Relaxed structures: YLuO3

Biaxial strain was applied to YLuO3 in the (11-20) plane. Positive strain is tensile. The atoms and the rest of the lattice relaxed, so that the only stress is the imposed one.

YLuO3 (R32), -2% biaxial strain in the (11-20) plane, relaxed in PBE (VASP):
{"group": "C2", "cell": {"a": 9.753, "b": 5.84, "c": 5.909, "beta": 123.38}, "sites": [["Lu", "4c", 0.1068, 0.4987, 0.8247], ["O", "2a", 0, 0.7061, 0], ["O", "2b", 0, 0.7853, 0.5], ["O", "4c", 0.1452, 0.3538, 0.4992], ["O", "4c", 0.149, 0.1501, 0.999], ["Y", "4c", 0.108, 0.0016, 0.328]]}

YLuO3 (R32), -1% biaxial strain in the (11-20) plane, relaxed in PBE (VASP):
{"group": "C2", "cell": {"a": 9.853, "b": 5.793, "c": 5.97, "beta": 123.38}, "sites": [["Lu", "4c", 0.107, 0.4994, 0.8231], ["O", "2a", 0, 0.7039, 0], ["O", "2b", 0, 0.7877, 0.5], ["O", "4c", 0.1451, 0.3544, 0.4996], ["O", "4c", 0.1491, 0.1496, 0.9995], ["Y", "4c", 0.108, 0.0008, 0.3262]]}

YLuO3 (R32), +1% biaxial strain in the (11-20) plane, relaxed in PBE (VASP):
{"group": "C2", "cell": {"a": 10.052, "b": 5.698, "c": 6.09, "beta": 123.38}, "sites": [["Lu", "4c", 0.1075, 0.5007, 0.8201], ["O", "2a", 0, 0.6996, 0], ["O", "2b", 0, 0.7925, 0.5], ["O", "4c", 0.1451, 0.3555, 0.5004], ["O", "4c", 0.1492, 0.1486, 0.0005], ["Y", "4c", 0.1083, 0.9991, 0.3229]]}

YLuO3 (R32), +2% biaxial strain in the (11-20) plane, relaxed in PBE (VASP):
{"group": "C2", "cell": {"a": 10.151, "b": 5.648, "c": 6.151, "beta": 123.38}, "sites": [["Lu", "4c", 0.1079, 0.5014, 0.8187], ["O", "2a", 0, 0.6976, 0], ["O", "2b", 0, 0.7949, 0.5], ["O", "4c", 0.1451, 0.3562, 0.5009], ["O", "4c", 0.1494, 0.148, 0.0009], ["Y", "4c", 0.1086, 0.9982, 0.3213]]}

YLuO3 (R32), +2% biaxial strain in the (11-20) plane, other dimensions held, relaxed in PBE (VASP):
{"group": "C2", "cell": {"a": 10.151, "b": 5.746, "c": 6.151, "beta": 123.38}, "sites": [["Lu", "4c", 0.1071, 0.5007, 0.8187], ["O", "2a", 0, 0.6996, 0], ["O", "2b", 0, 0.7927, 0.5], ["O", "4c", 0.1452, 0.3552, 0.5006], ["O", "4c", 0.1494, 0.1489, 0.0006], ["Y", "4c", 0.108, 0.9991, 0.3216]]}
